Relaxed structures: In2AgSb

In In2AgSb, every In atom was replaced by Li, Cu, Hg or Tl. Each began in the structure of In2AgSb, and the atoms and the lattice relaxed within its symmetry.

In2AgSb (Amm2), relaxed in PBEsol (VASP):
{"group": "Amm2", "cell": {"a": 4.558, "b": 5.357, "c": 8.957}, "sites": [["Ag", "2a", 0, 0, 0.9785], ["In", "2a", 0, 0, 0.5649], ["In", "2b", 0.5, 0, 0.1696], ["Sb", "2b", 0.5, 0, 0.8066]]}

In2AgSb (Amm2), relaxed in r2SCAN (VASP):
{"group": "Amm2", "cell": {"a": 4.654, "b": 5.306, "c": 9.257}, "sites": [["Ag", "2a", 0, 0, 0.9754], ["In", "2a", 0, 0, 0.5784], ["In", "2b", 0.5, 0, 0.1605], ["Sb", "2b", 0.5, 0, 0.8053]]}

Li2AgSb (Amm2), unstable to distortion according to a learned potential, relaxed in r2SCAN (VASP):
{"group": "Amm2", "cell": {"a": 4.829, "b": 5.115, "c": 8.038}, "sites": [["Ag", "2a", 0, 0, 0.9416], ["Li", "2a", 0, 0, 0.5856], ["Li", "2b", 0.5, 0, 0.1731], ["Sb", "2b", 0.5, 0, 0.8193]]}

Tl2AgSb (Amm2), relaxed in r2SCAN (VASP):
{"group": "Amm2", "cell": {"a": 4.742, "b": 5.922, "c": 8.325}, "sites": [["Ag", "2a", 0, 0, 0.9756], ["Sb", "2b", 0.5, 0, 0.8082], ["Tl", "2a", 0, 0, 0.5321], ["Tl", "2b", 0.5, 0, 0.2038]]}

Li2AgSb (Amm2), held on the lattice of In2AgSb, relaxed in PBEsol (VASP):
{"group": "Amm2", "cell": {"a": 4.558, "b": 5.354, "c": 8.964}, "sites": [["Ag", "2a", 0, 0, 0.9476], ["Li", "2a", 0, 0, 0.5934], ["Li", "2b", 0.5, 0, 0.1681], ["Sb", "2b", 0.5, 0, 0.8105]]}

Li2AgSb (Amm2), held on the lattice of In2AgSb, relaxed in r2SCAN (VASP):
{"group": "Amm2", "cell": {"a": 4.654, "b": 5.306, "c": 9.257}, "sites": [["Ag", "2a", 0, 0, 0.9339], ["Li", "2a", 0, 0, 0.6055], ["Li", "2b", 0.5, 0, 0.1725], ["Sb", "2b", 0.5, 0, 0.8077]]}
